Relaxed structures: SrMgPt2Ga4

In SrMgPt2Ga4, every Mg atom was replaced by Al, Ca or Sc. Each began in the structure of SrMgPt2Ga4, and the atoms and the lattice relaxed within its symmetry.

SrMgPt2Ga4 (Amm2), relaxed in PBEsol:
{"group": "Amm2", "cell": {"a": 7.11, "b": 4.221, "c": 9.87}, "sites": [["Ga", "4c", 0.2089, 0, 0.7142], ["Ga", "4c", 0.31, 0, 0.4315], ["Mg", "2b", 0.5, 0, 0.1494], ["Pt", "2a", 0, 0, 0.2887], ["Pt", "2b", 0.5, 0, 0.8674], ["Sr", "2a", 0, 0, 0.0039]]}

SrAlPt2Ga4 (Amm2), unstable to distortion according to a learned potential, relaxed in r2SCAN:
{"group": "Amm2", "cell": {"a": 7.234, "b": 4.214, "c": 9.687}, "sites": [["Al", "2b", 0.5, 0, 0.1469], ["Ga", "4c", 0.2174, 0, 0.7113], ["Ga", "4c", 0.3073, 0, 0.4301], ["Pt", "2a", 0, 0, 0.2907], ["Pt", "2b", 0.5, 0, 0.8755], ["Sr", "2a", 0, 0, 0.0048]]}

SrAlPt2Ga4 (Amm2), unstable to distortion according to a learned potential, relaxed in PBEsol:
{"group": "Amm2", "cell": {"a": 7.16, "b": 4.194, "c": 9.652}, "sites": [["Al", "2b", 0.5, 0, 0.1475], ["Ga", "4c", 0.2145, 0, 0.7106], ["Ga", "4c", 0.3067, 0, 0.4324], ["Pt", "2a", 0, 0, 0.2896], ["Pt", "2b", 0.5, 0, 0.8738], ["Sr", "2a", 0, 0, 0.0036]]}

SrCaPt2Ga4 (Amm2), relaxed in PBEsol:
{"group": "Amm2", "cell": {"a": 7.186, "b": 4.202, "c": 10.566}, "sites": [["Ca", "2b", 0.5, 0, 0.1389], ["Ga", "4c", 0.1984, 0, 0.73], ["Ga", "4c", 0.3091, 0, 0.4186], ["Pt", "2a", 0, 0, 0.2918], ["Pt", "2b", 0.5, 0, 0.8601], ["Sr", "2a", 0, 0, 0.0126]]}

SrScPt2Ga4 (Amm2), relaxed in PBEsol:
{"group": "Amm2", "cell": {"a": 6.73, "b": 4.304, "c": 10.059}, "sites": [["Ga", "4c", 0.2067, 0, 0.7074], ["Ga", "4c", 0.3101, 0, 0.4388], ["Pt", "2a", 0, 0, 0.2808], ["Pt", "2b", 0.5, 0, 0.872], ["Sc", "2b", 0.5, 0, 0.16], ["Sr", "2a", 0, 0, 0.9953]]}

SrAlPt2Ga4 (Amm2), held on the lattice of SrMgPt2Ga4, relaxed in r2SCAN:
{"group": "Amm2", "cell": {"a": 7.191, "b": 4.229, "c": 9.934}, "sites": [["Al", "2b", 0.5, 0, 0.1404], ["Ga", "4c", 0.2193, 0, 0.7132], ["Ga", "4c", 0.3073, 0, 0.4276], ["Pt", "2a", 0, 0, 0.2921], ["Pt", "2b", 0.5, 0, 0.8793], ["Sr", "2a", 0, 0, 0.0073]]}

SrAlPt2Ga4 (Amm2), held on the lattice of SrMgPt2Ga4, relaxed in PBEsol:
{"group": "Amm2", "cell": {"a": 7.11, "b": 4.221, "c": 9.871}, "sites": [["Al", "2b", 0.5, 0, 0.1432], ["Ga", "4c", 0.216, 0, 0.7117], ["Ga", "4c", 0.3067, 0, 0.4307], ["Pt", "2a", 0, 0, 0.2902], ["Pt", "2b", 0.5, 0, 0.8772], ["Sr", "2a", 0, 0, 0.0052]]}
